Crystal record: La4PAsSb2 (P2/m)

The starting structure is a calculated one from the Alexandria database (agm004837931).

r2SCAN: meta-GGA DFT (our DFT code), gave the structure
HSE06: hybrid DFT (our DFT code), relaxed for itself
PBEsol: plane-wave DFT (our DFT code), relaxed for itself
PET-OMat-S: machine-learned potential, relaxed for itself

Computing times, on virtual CPUs of a shared Intel Xeon server
Method | k-points | One run
r2SCAN (our DFT code) | 5×9×5 | 2.8 min on 1 CPU
PBEsol (our DFT code) | 5×9×5 | 2.3 min on 1 CPU
r2SCAN+D3(BJ)-ATM+SOC (our DFT code) | 5×9×5 | 4.5 min on 2 CPUs
TM (VASP) | 5×9×5 | not given
HSE06 (our DFT code) | 4×7×4 | 89 s on 4 CPUs
HISS+SOC (our DFT code) | 4×7×4 | 3.7 min on 16 CPUs
PET-OMat-S | n/a | under 1 s on 1 CPU
One run is the wall time to compute the 8-atom cell from scratch, at fixed geometry with those k-points, plus any analysis of its bands, orbitals and charges, which differs between methods.

The formation energy's elemental references include orthorhombic P. HSE06 tends to make a metal's bands too wide and its moments too large, so a GGA is often nearer to measurement. The density of states is a broadened average over interpolated bands, and can be 20% or more from the value at the Fermi level itself. The k-mesh alone can make changes of about 3% in the density of states, so its trend here is hardly resolved.

data_La4PAsSb2
_symmetry_space_group_name_H-M 'P2/m'
_symmetry_Int_Tables_number 10
_cell_length_a 7.751
_cell_length_b 4.475
_cell_length_c 7.809
_cell_angle_alpha 90
_cell_angle_beta 109.31
_cell_angle_gamma 90
loop_
_atom_site_label
_atom_site_fract_x
_atom_site_fract_y
_atom_site_fract_z
P1 0.5 0 0.5
As1 0 0.5 0.5
Sb1 0 0 0
Sb2 0.5 0.5 0
La1 0.2471 0 0.7336
La2 0.2584 0.5 0.268

At 0 K, r2SCAN finds no imaginary vibration at the zone centre.

Property | r2SCAN | HSE06 | PBEsol | PET-OMat-S
Formation energy (eV/atom) | −1.661 | −1.641 | −1.382 | −1.401
Volume per atom (Å³) | 31.95 | 31.56 | 30.44 | 31.70
Bulk modulus (GPa) | n/a | 64 | 65 | 59
Density of states at E_F (states/eV per atom) | 0.07 | 0.06 | 0.15 | n/a
Shear modulus (GPa) | n/a | 39 | 36 | 32
Debye temperature from elasticity (K) | n/a | 269 | 256 | 242
Highest phonon at Γ (cm⁻¹) | 205 | 207 | 207 | 199

It has no band gap in r2SCAN, and the states at the Fermi level are mainly La d and Sb p. It has none in HSE06 or HISS+SOC either.